Relaxed structures: Bi2Te3

In a sheet of Bi2Te3, one Te atom in 21 (6-fold site) was replaced by P, S or Sb. All runs used one cell of 35 atoms, in which the atoms and the in-plane lattice relaxed.

P substituting for Te (6-fold site) in a sheet of Bi2Te3, 1 in 21, relaxed in PBE (Quantum ESPRESSO):
35
Lattice="-10.9974 3.8096 0 2.1995 -11.4288 0 0 0 20.5139" pbc="T T F"
Te -2.199 -6.349 6.442
Te 0.033 -10.184 6.514
Te -6.636 -6.365 6.514
Te -8.8 -2.67 6.531
Te -4.285 -2.476 6.531
Te 0.005 -2.499 6.514
Te -6.71 1.337 6.531
Bi -6.598 -1.27 8.121
Bi -2.223 -8.901 8.162
Bi -4.397 -5.053 8.162
Bi 0.022 -5.094 8.162
Bi -8.806 -5.232 8.384
Bi -2.063 -1.2 8.384
Bi -8.926 2.623 8.384
Te -4.376 -7.616 10.26
Te -0.015 -7.601 10.26
Te -6.59 -3.788 10.254
Te -2.208 -3.832 10.26
Te -8.783 -0.018 10.254
Te -4.422 -0.004 10.254
P 0 0 10.257
Bi 0.128 -10.242 12.13
Bi -6.735 -6.419 12.13
Bi 0.008 -2.387 12.13
Bi -2.199 -6.349 12.393
Bi -4.4 -2.566 12.352
Bi -8.82 -2.525 12.352
Bi -6.575 1.282 12.352
Te -2.088 -8.956 13.983
Te -8.803 -5.12 14
Te -4.513 -5.143 13.983
Te 0.002 -4.949 13.983
Te -2.161 -1.254 14
Te -8.83 2.565 14
Te -6.598 -1.27 14.072

S substituting for Te (6-fold site) in a sheet of Bi2Te3, 1 in 21, relaxed in PBE (Quantum ESPRESSO):
35
Lattice="-11.0156 3.8159 0 2.2031 -11.4477 0 0 0 20.5139" pbc="T T F"
Te 0.014 -10.191 6.5
Te -6.63 -6.365 6.5
Te -2.203 -6.36 6.452
Te -8.803 -2.673 6.533
Te -4.299 -2.471 6.533
Te 0.006 -2.524 6.5
Te -6.726 1.329 6.533
Bi -2.219 -8.905 8.18
Bi -4.399 -5.074 8.18
Bi 0.009 -5.101 8.18
Bi -6.609 -1.272 8.185
Bi -8.815 -5.182 8.309
Bi -2.12 -1.227 8.309
Bi -8.893 2.593 8.309
Te -4.391 -7.624 10.258
Te -0.014 -7.622 10.258
Te -6.608 -3.799 10.256
Te -2.205 -3.833 10.258
Te -8.798 -0.01 10.256
Te -4.422 -0.007 10.256
S 0 0 10.257
Bi 0.081 -10.225 12.205
Bi -6.692 -6.405 12.205
Bi 0.002 -2.449 12.205
Bi -2.203 -6.36 12.329
Bi -4.413 -2.558 12.334
Bi -8.821 -2.531 12.334
Bi -6.594 1.273 12.334
Te -2.086 -8.96 13.98
Te -4.514 -5.161 13.98
Te -8.819 -5.108 14.014
Te -0.009 -4.958 13.98
Te -2.183 -1.267 14.014
Te -8.827 2.559 14.014
Te -6.609 -1.272 14.062

Sb substituting for Te (6-fold site) in a sheet of Bi2Te3, 1 in 21, spin-polarized, relaxed in PBE (Quantum ESPRESSO):
35
Lattice="-11.0494 3.8276 0 2.2099 -11.4829 0 0 0 20.5139" pbc="T T F"
Te 0.009 -10.197 6.469
Te -6.625 -6.393 6.469
Te -2.21 -6.379 6.465
Te -4.438 -2.559 6.484
Te -8.836 -2.532 6.484
Te -0.014 -2.549 6.469
Te -6.614 1.263 6.484
Bi -2.218 -8.931 8.192
Bi -8.831 -5.153 8.219
Bi -4.416 -5.097 8.192
Bi 0.004 -5.11 8.192
Bi -6.63 -1.276 8.193
Bi -2.171 -1.244 8.219
Bi -8.886 2.569 8.219
Te -4.431 -7.666 10.251
Te 0.015 -7.66 10.251
Te -6.626 -3.843 10.263
Te -2.214 -3.813 10.251
Te -8.854 0.004 10.263
Te -4.409 0.011 10.263
Sb 0 0 10.257
Bi 0.047 -10.224 12.294
Bi -6.668 -6.411 12.294
Bi -2.21 -6.379 12.321
Bi -4.424 -2.558 12.322
Bi -8.843 -2.545 12.322
Bi -0.008 -2.503 12.294
Bi -6.622 1.276 12.322
Te -2.225 -8.918 14.03
Te -8.826 -5.106 14.045
Te -4.401 -5.097 14.03
Te -0.003 -5.123 14.03
Te -6.63 -1.276 14.049
Te -2.214 -1.263 14.045
Te -8.849 2.541 14.045
